Relaxed structures: Ba2ScIrO6

One point defect at a time was put into Ba2ScIrO6: O vacancy; Sc interstitial; Ba interstitial. The perfect cell has 30 atoms. Its lattice was held, and the atoms relaxed.

A neutral O vacancy in Ba2ScIrO6 (Fm-3m), 30-atom cell, spin-polarized, relaxed in r2SCAN:
{"group": "Fmm2", "cell": {"a": 8.145, "b": 24.435, "c": 8.145}, "sites": [["Ba", "8b", 0.25, 0.25, 0.4169], ["Ba", "16e", 0.2451, 0.0854, 0.4162], ["Ir", "4a", 0, 0, 0.1626], ["Ir", "8c", 0, 0.1662, 0.669], ["O", "4a", 0, 0, 0.4146], ["O", "8c", 0, 0.079, 0.154], ["O", "8c", 0, 0.0839, 0.68], ["O", "8c", 0, 0.1642, 0.423], ["O", "8c", 0, 0.1673, 0.9116], ["O", "8c", 0, 0.2475, 0.6655], ["O", "8d", 0.247, 0, 0.1717], ["O", "16e", 0.243, 0.1661, 0.6678], ["Sc", "4a", 0, 0, 0.6496], ["Sc", "8c", 0, 0.1683, 0.1651]]}

A neutral O vacancy in Ba2ScIrO6 (Fm-3m), 30-atom cell, spin-polarized, relaxed in PBEsol:
{"group": "Fmm2", "cell": {"a": 8.089, "b": 24.266, "c": 8.089}, "sites": [["Ba", "8b", 0.25, 0.25, 0.417], ["Ba", "16e", 0.2455, 0.0853, 0.4164], ["Ir", "4a", 0, 0, 0.1624], ["Ir", "8c", 0, 0.1663, 0.6688], ["O", "4a", 0, 0, 0.4143], ["O", "8c", 0, 0.08, 0.1547], ["O", "8c", 0, 0.0841, 0.6793], ["O", "8c", 0, 0.1643, 0.4234], ["O", "8c", 0, 0.1675, 0.9114], ["O", "8c", 0, 0.2475, 0.6655], ["O", "8d", 0.2464, 0, 0.1705], ["O", "16e", 0.2436, 0.1662, 0.6678], ["Sc", "4a", 0, 0, 0.6509], ["Sc", "8c", 0, 0.1677, 0.1653]]}

A neutral Sc interstitial in Ba2ScIrO6 (Fm-3m), 30-atom cell, spin-polarized, relaxed in r2SCAN:
31
Lattice="-4.0725 -4.0725 0 -4.0725 4.0725 0 -4.0725 0 -12.2176" pbc="T T T"
Ba -6.158 -2.206 -10.406
Ba -6.171 1.881 -10.377
O -8.113 -0.146 -10.322
O -4.242 -0.147 -10.284
O -10.24 -0.649 -8.364
Sc -4.298 -0.251 -8.306
Sc -8.073 -0.248 -8.323
O -7.711 -2.302 -8.169
O -8.714 1.755 -8.156
O -6.193 0.189 -8.017
Ir -6.187 -3.212 -7.139
O -3.805 -0.004 -6.193
O -8.572 0.022 -6.146
Ba -6.211 2.003 -6.059
Ba -6.223 -1.385 -5.601
O -4.16 -1.967 -4.082
Ir -8.287 0.14 -4.055
O -4.198 2.21 -4.063
O -6.2 0.212 -4.001
Sc -4.014 0.152 -4.025
O -2.075 0.145 -3.949
O -8.148 0.058 -2.13
Ba -6.167 2.058 -2.065
Ba -6.141 -1.99 -2.002
O -4.156 0.015 -2.02
O -4.138 -2.058 -0.078
Ir -4.114 -0.067 -0.086
O -2.169 -0.067 -0.128
O -4.104 1.929 -0.103
Sc -4.133 4.002 -0.073
O -6.076 -0.069 -0.035

A neutral Sc interstitial in Ba2ScIrO6 (Fm-3m), 30-atom cell, spin-polarized, relaxed in PBEsol:
31
Lattice="-4.0444 -4.0444 0 -4.0444 4.0444 0 -4.0444 0 -12.1332" pbc="T T T"
Ba -6.115 -2.193 -10.338
O -8.051 -0.141 -10.253
Ba -6.128 1.863 -10.312
O -4.224 -0.143 -10.212
O -10.169 -0.666 -8.31
Sc -8.018 -0.25 -8.262
Sc -4.269 -0.252 -8.247
O -7.65 -2.287 -8.118
O -8.658 1.741 -8.109
O -6.151 0.2 -7.943
Ir -6.141 -3.197 -7.092
O -3.774 -0.009 -6.151
O -8.512 0.016 -6.105
Ba -6.173 1.992 -6.015
Ba -6.186 -1.372 -5.563
O -4.135 -1.936 -4.051
Ir -8.228 0.141 -4.03
O -6.165 0.219 -3.972
Sc -3.99 0.151 -4.001
O -4.162 2.191 -4.024
O -2.054 0.142 -3.925
O -8.087 0.065 -2.108
Ba -6.097 -1.976 -1.986
O -4.131 0.015 -2.006
Ba -6.126 2.046 -2.048
O -4.108 -2.036 -0.076
Ir -4.086 -0.068 -0.086
O -2.135 -0.066 -0.139
O -4.076 1.907 -0.095
Sc -4.103 3.973 -0.078
O -6.052 -0.071 -0.031

A neutral Ba interstitial in Ba2ScIrO6 (Fm-3m), 30-atom cell, spin-polarized, relaxed in r2SCAN:
{"group": "C2/m", "cell": {"a": 8.145, "b": 8.145, "c": 12.879, "beta": 108.43}, "sites": [["Ba", "2c", 0, 0, 0.5], ["Ba", "4h", 0, 0.3255, 0.5], ["Ba", "8j", 0.1685, 0.2504, 0.8391], ["Ir", "2b", 0, 0.5, 0], ["Ir", "4i", 0.1653, 0, 0.3222], ["O", "4g", 0, 0.2557, 0], ["O", "4i", 0.0712, 0.5, 0.1572], ["O", "4i", 0.0873, 0.5, 0.6765], ["O", "4i", 0.0907, 0, 0.1648], ["O", "4i", 0.0923, 0, 0.6973], ["O", "4i", 0.2284, 0.5, 0.5044], ["O", "4i", 0.2423, 0.5, 0.0042], ["O", "8j", 0.1688, 0.2443, 0.331], ["Sc", "2a", 0, 0, 0], ["Sc", "4i", 0.1576, 0.5, 0.3149]]}

A neutral Ba interstitial in Ba2ScIrO6 (Fm-3m), 30-atom cell, spin-polarized, relaxed in PBEsol (doubtful):
{"group": "C2/m", "cell": {"a": 8.089, "b": 8.089, "c": 12.789, "beta": 108.43}, "sites": [["Ba", "2c", 0, 0, 0.5], ["Ba", "4h", 0, 0.3255, 0.5], ["Ba", "8j", 0.1683, 0.2506, 0.8392], ["Ir", "2b", 0, 0.5, 0], ["Ir", "4i", 0.1661, 0, 0.323], ["O", "4g", 0, 0.2567, 0], ["O", "4i", 0.0713, 0.5, 0.1573], ["O", "4i", 0.0871, 0.5, 0.6758], ["O", "4i", 0.0905, 0, 0.6976], ["O", "4i", 0.0909, 0, 0.1643], ["O", "4i", 0.228, 0.5, 0.5042], ["O", "4i", 0.244, 0.5, 0.0045], ["O", "8j", 0.1691, 0.2453, 0.3301], ["Sc", "2a", 0, 0, 0], ["Sc", "4i", 0.1589, 0.5, 0.3156]]}
